Relaxed structures: TiTaSi2

In TiTaSi2, every Si atom was replaced by C, Al or Ge. Each began in the structure of TiTaSi2, and the atoms and the lattice relaxed within its symmetry.

TiTaC2 (Pmm2), relaxed in PBEsol (GPAW):
{"group": "Pmm2", "cell": {"a": 2.794, "b": 3.016, "c": 5.225}, "sites": [["C", "1c", 0.5, 0, 0.3641], ["C", "1d", 0.5, 0.5, 0.8686], ["Ta", "1a", 0, 0, 0.0357], ["Ti", "1b", 0, 0.5, 0.5286]]}

TiTaGe2 (Pmm2), relaxed in PBEsol (GPAW):
{"group": "Pmm2", "cell": {"a": 2.973, "b": 4.212, "c": 5.135}, "sites": [["Ge", "1b", 0, 0.5, 0.6276], ["Ge", "1d", 0.5, 0.5, 0.1412], ["Ta", "1a", 0, 0, 0.9649], ["Ti", "1c", 0.5, 0, 0.4693]]}

TiTaGe2 (Pmm2), held on the lattice of TiTaSi2, relaxed in PBEsol (GPAW):
{"group": "Pmm2", "cell": {"a": 3.523, "b": 3.768, "c": 4.489}, "sites": [["Ge", "1b", 0, 0.5, 0.5504], ["Ge", "1d", 0.5, 0.5, 0.0503], ["Ta", "1a", 0, 0, 0.0511], ["Ti", "1c", 0.5, 0, 0.5511]]}
